Crystal record: ScZn2NiB (P4/mmm)

ScZn2NiB was modelled from ScIr2NiB (P4/mmm) by replacing Ir by Zn.

How was it computed?
The geometry is from r2SCAN (our DFT code, 500 eV cutoff) under symmetry constraints. Values from the hybrid HSE06 (our DFT code), PBEsol (our DFT code) and the machine-learned potential SevenNet-0 follow a separate relaxation.

Computing times, on virtual CPUs of a shared AMD EPYC server
Method | k-points | One run
r2SCAN (our DFT code) | 9×9×9 | 33 s on 1 CPU
r2SCAN (GPAW) | 9×9×9 | not given
PBEsol (our DFT code) | 9×9×9 | 29 s on 1 CPU
r2SCAN (our DFT code, second run) | 9×9×9 | 24 s on 1 CPU
HSEsol (our DFT code) | 7×7×7 | 48 s on 2 CPUs
HSE06 (our DFT code) | 7×7×7 | 48 s on 2 CPUs
SevenNet-0 | n/a | under 1 s on 1 CPU
PBEsol+DMFT (w2dynamics) | 14×14×14 | not given
One run is the wall time to compute the 5-atom cell from scratch, at fixed geometry with those k-points, plus any analysis of its bands, orbitals and charges, which differs between methods. DMFT's k-points and times are for primitive cells, which can have fewer atoms, and one run covers its bands and all the iterations of its loop.

A machine-learned potential finds that this structure, once disturbed, distorts and gains at least 181 meV per atom. The properties listed below are for a state with no moment on Ni. HSE06 tends to make a metal's bands too wide and its moments too large, so a GGA is often nearer to measurement. The density of states is a broadened average over interpolated bands, and can be 20% or more from the value at the Fermi level itself.

Where are the atoms?
{"space_group": "P4/mmm (No. 123)", "abc_angstrom": [4.086, 4.086, 3.998], "angles": [90, 90, 90], "sites": [["B", "1d", 0.5, 0.5, 0.5], ["Sc", "1a", 0, 0, 0], ["Ni", "1c", 0.5, 0.5, 0], ["Zn", "2e", 0, 0.5, 0.5]]}

What does the calculation predict?
Property | r2SCAN | HSE06 | PBEsol | SevenNet-0
Formation energy (eV/atom) | −0.069 | −0.044 | −0.078 | −0.186
Volume per atom (Å³) | 13.35 | 13.57 | 13.15 | 13.37
Bulk modulus (GPa) | n/a | n/a | 129 | 160
Density of states at E_F (states/eV per atom) | 0.35 | 0.26 | 0.40 | n/a
Shear modulus (GPa) | n/a | n/a | 33 | 55
Debye temperature from elasticity (K) | n/a | n/a | 329 | 425
Highest phonon at Γ (cm⁻¹) | n/a | 634 | 636 | 576

It has no band gap in r2SCAN. It has none in HSEsol or HSE06 either. Dynamical mean-field theory (PBEsol+DMFT in w2dynamics; U = 8.5 eV and J = 0.93 eV on Ni d) describes the paramagnet at 600 K. Such results depend on U and J. The paramagnet is a Fermi liquid. It has a mass enhancement of 1.1 and no large unscreened d moment.

What is known of its stability?
At 0 K, PBEsol finds it unstable, with imaginary vibration at the zone centre (down to 152i cm⁻¹).